Relaxed structures: TiN

A uniaxial stress strained TiN along [111]. Positive strain is tensile. The atoms and the rest of the lattice relaxed, so that the only stress is the imposed one.

TiN (Fm-3m), +0.5% uniaxial strain along [111], relaxed in PBE (VASP):
{"group": "R-3m", "cell": {"a": 3.001, "c": 7.397}, "sites": [["N", "3b", 0, 0, 0.5], ["Ti", "3a", 0, 0, 0]]}

TiN (Fm-3m), +1% uniaxial strain along [111], relaxed in PBE (VASP):
{"group": "R-3m", "cell": {"a": 2.997, "c": 7.434}, "sites": [["N", "3b", 0, 0, 0.5], ["Ti", "3a", 0, 0, 0]]}

TiN (Fm-3m), +1.5% uniaxial strain along [111], relaxed in PBE (VASP):
{"group": "R-3m", "cell": {"a": 2.993, "c": 7.471}, "sites": [["N", "3b", 0, 0, 0.5], ["Ti", "3a", 0, 0, 0]]}

TiN (Fm-3m), +1.5% uniaxial strain along [111], other dimensions held, relaxed in PBE (VASP):
{"group": "R-3m", "cell": {"a": 3.005, "c": 7.471}, "sites": [["N", "3b", 0, 0, 0.5], ["Ti", "3a", 0, 0, 0]]}
